Relaxed structures: Li2TlAsI6

Films of Li2TlAsI6 were cut with (10-10) or (11-20) faces. Each has the bulk's composition, and bare surfaces. Indices refer to the conventional cell of the ordered crystal (R-3). The in-plane lattice was held at the bulk's, and all atoms relaxed.

Li2TlAsI6 (R-3), relaxed in HSE06:
{"group": "R-3", "cell": {"a": 7.337, "c": 24.741}, "sites": [["As", "3b", 0, 0, 0.5], ["I", "18f", 0.003, 0.6817, 0.4336], ["Li", "6c", 0, 0, 0.1681], ["Tl", "3a", 0, 0, 0]]}

The (10-10) surface of Li2TlAsI6 (R-3), 8.3 Å film, relaxed in HSE06:
40
Lattice="7.3359 0 0 0 24.7568 0 0 0 19.4168" pbc="T T F"
I 6.443 11.811 4.772
I 2.828 14.947 5.515
Li 4.525 12.986 6.328
Li 0.891 13.232 6.312
I 1.464 5.772 6.421
Tl 0.053 9.35 6.57
I 5.93 2.283 6.656
As 3.748 3.982 6.861
I 5.011 20.113 7.019
I 2.564 11.294 7.639
I 0.858 22.398 7.653
Li 0.056 4.142 8.021
Tl 3.872 16.56 8.144
I 6.331 13.988 8.344
I 4.889 5.703 8.432
I 2.487 2.488 8.574
I 1.036 18.621 8.831
As 6.522 20.899 8.987
Li 2.785 20.801 9.611
I 4.731 22.996 9.666
I 6.273 10.013 9.751
Li 0.883 12.208 9.805
As 4.482 12.11 10.43
I 2.632 14.388 10.586
I 1.181 5.764 10.843
I 6.115 2.549 10.985
I 4.673 19.021 11.073
Tl 7.132 16.449 11.272
Li 3.612 4.11 11.396
I 2.81 10.611 11.764
I 1.104 21.715 11.777
I 5.993 12.896 12.398
As 7.256 4.271 12.556
I 5.073 5.969 12.761
Tl 3.615 23.66 12.846
I 2.204 2.481 12.996
Li 2.777 19.777 13.104
Li 6.478 20.024 13.089
I 0.84 18.062 13.902
I 4.561 21.198 14.645

The (10-10) surface of Li2TlAsI6 (R-3), 8.3 Å film, relaxed in PBEsol:
40
Lattice="7.2101 0 0 0 23.885 0 0 0 19.4168" pbc="T T F"
I 6.394 11.316 4.903
I 2.764 14.492 5.63
Li 4.439 12.505 6.366
I 1.394 5.538 6.525
Li 0.891 12.762 6.473
I 5.879 2.184 6.739
Tl 0.139 8.906 6.718
As 3.677 3.833 7.031
I 4.823 19.463 7.132
I 0.943 21.612 7.634
I 2.563 10.875 7.806
Tl 3.885 16.082 8.194
Li 0.042 3.979 8.325
I 6.154 13.469 8.431
I 4.788 5.604 8.613
I 2.442 2.297 8.761
I 0.997 17.864 8.851
As 6.484 20.164 9.104
Li 2.856 20.15 9.278
I 6.048 9.488 9.668
I 4.767 22.359 9.749
Li 0.749 11.697 10.139
As 4.331 11.683 10.313
I 2.608 13.982 10.566
I 1.163 5.664 10.656
I 6.028 2.358 10.804
I 4.662 18.378 10.986
Li 3.563 3.983 11.092
Tl 6.93 15.765 11.223
I 1.042 20.971 11.611
I 2.662 10.235 11.783
I 5.992 12.384 12.285
As 7.139 4.129 12.386
I 4.936 5.777 12.678
Tl 3.466 22.941 12.699
I 2.211 2.424 12.891
Li 2.714 19.085 12.944
Li 6.376 19.342 13.051
I 0.841 17.355 13.787
I 4.421 20.531 14.514

The (10-10) surface of Li2TlAsI6 (R-3), 8.3 Å film, relaxed in r2SCAN:
40
Lattice="7.3643 0 0 0 24.2955 0 0 0 19.4168" pbc="T T F"
I 6.461 11.535 4.782
I 2.836 14.702 5.598
Li 0.904 12.938 6.333
I 1.476 5.617 6.402
Li 4.532 12.697 6.353
Tl 0.009 9.061 6.597
I 5.987 2.166 6.701
As 3.78 3.859 6.936
I 4.998 19.795 6.99
I 2.572 10.968 7.646
I 0.891 22.064 7.617
Li 0.073 4.045 8.116
Tl 3.96 16.3 8.205
I 6.363 13.686 8.374
I 4.913 5.649 8.47
I 2.513 2.362 8.678
I 1.016 18.254 8.819
As 6.549 20.569 8.952
Li 2.787 20.509 9.563
I 4.776 22.717 9.659
I 6.27 9.677 9.758
Li 0.896 11.885 9.854
As 4.497 11.825 10.465
I 2.666 14.14 10.598
I 1.169 5.736 10.739
I 6.134 2.45 10.947
I 4.683 18.708 11.042
Tl 7.087 16.094 11.211
Li 3.61 4.053 11.301
I 2.791 10.33 11.8
I 1.11 21.426 11.77
I 6.048 12.599 12.427
As 7.266 4.24 12.481
I 5.059 5.932 12.716
Tl 3.673 23.333 12.82
I 2.206 2.482 13.015
Li 2.778 19.456 13.084
Li 6.514 19.697 13.063
I 0.846 17.692 13.819
I 4.585 20.858 14.635

The (11-20) surface of Li2TlAsI6 (R-3), 10.8 Å film, relaxed in HSE06:
30
Lattice="11.8255 -0.1101 0 -2.6421 8.8914 0 0 0 22.7637" pbc="T T F"
I 5.029 0.954 6.289
I 7.946 4.031 6.488
I -1.098 7.033 6.59
Tl 4.524 3.868 7.549
As 10.302 4.601 7.814
Li 7.376 1.365 7.891
Li 1.629 7.638 7.874
I 1.249 4.817 8.911
I 10.117 1.679 8.955
I 4.378 7.615 9.039
I 9.244 5.482 10.051
I 0.645 8.747 10.24
I 6.195 2.566 10.26
Li 8.828 2.67 11.337
As 5.913 -0.055 11.382
Tl 0 0 11.382
Li 0.356 6.112 11.427
I 8.538 0.034 12.524
I 2.988 6.216 12.503
I -0.061 3.3 12.712
I 4.806 1.167 13.725
I -0.933 7.103 13.808
I 7.934 3.964 13.853
Li 7.554 1.143 14.889
Li 1.807 7.417 14.873
As -1.119 4.18 14.95
Tl 4.66 4.913 15.214
I 10.281 1.748 16.174
I 1.237 4.751 16.275
I 4.154 7.827 16.475

The (11-20) surface of Li2TlAsI6 (R-3), 10.8 Å film, relaxed in PBEsol:
30
Lattice="11.5196 -0.0004 0 -2.4938 8.6312 0 0 0 22.7637" pbc="T T F"
I 4.857 1.031 6.359
I 7.75 4.002 6.554
I -0.937 6.875 6.662
Tl 4.502 3.915 7.637
Li 7.186 1.424 7.897
As 10.115 4.544 7.918
Li 1.649 7.431 7.887
I 9.92 1.696 8.944
I 1.311 4.607 8.988
I 4.377 7.404 9.052
I 9.03 5.445 10.166
I 0.659 8.547 10.234
I 6.055 2.617 10.28
Tl 0 0 11.382
As 5.76 0 11.382
Li 8.695 2.698 11.352
Li 0.331 5.933 11.412
I 8.367 0.084 12.53
I 2.971 6.014 12.484
I -0.004 3.186 12.598
I 4.649 1.226 13.712
I 7.715 4.024 13.776
I -0.894 6.935 13.82
As -1.089 4.086 14.846
Li 7.377 1.2 14.877
Li 1.84 7.207 14.867
Tl 4.523 4.716 15.127
I 9.963 1.756 16.102
I 1.276 4.629 16.21
I 4.169 7.6 16.405

The (11-20) surface of Li2TlAsI6 (R-3), 10.8 Å film, relaxed in r2SCAN:
30
Lattice="11.7429 0.0237 0 -2.524 8.7916 0 0 0 22.7637" pbc="T T F"
I 4.989 1.012 6.269
I 7.918 4.125 6.458
I -1.002 7.002 6.596
Tl 4.534 3.955 7.524
As 10.273 4.687 7.826
Li 1.696 7.59 7.846
Li 7.34 1.422 7.856
I 10.086 1.746 8.911
I 1.318 4.713 8.941
I 4.48 7.546 9.039
I 9.189 5.567 10.077
I 6.146 2.651 10.237
I 0.709 8.701 10.222
Li 8.794 2.766 11.32
Tl 0 0 11.382
As 5.871 0.012 11.382
Li 0.425 6.049 11.443
I 8.51 0.115 12.541
I 3.072 6.164 12.527
I 0.029 3.248 12.687
I 4.739 1.269 13.725
I 7.9 4.102 13.822
I -0.868 7.069 13.853
Li 7.522 1.225 14.918
As -1.054 4.128 14.938
Li 1.879 7.393 14.907
Tl 4.685 4.861 15.239
I 10.221 1.814 16.168
I 1.301 4.69 16.306
I 4.23 7.803 16.495
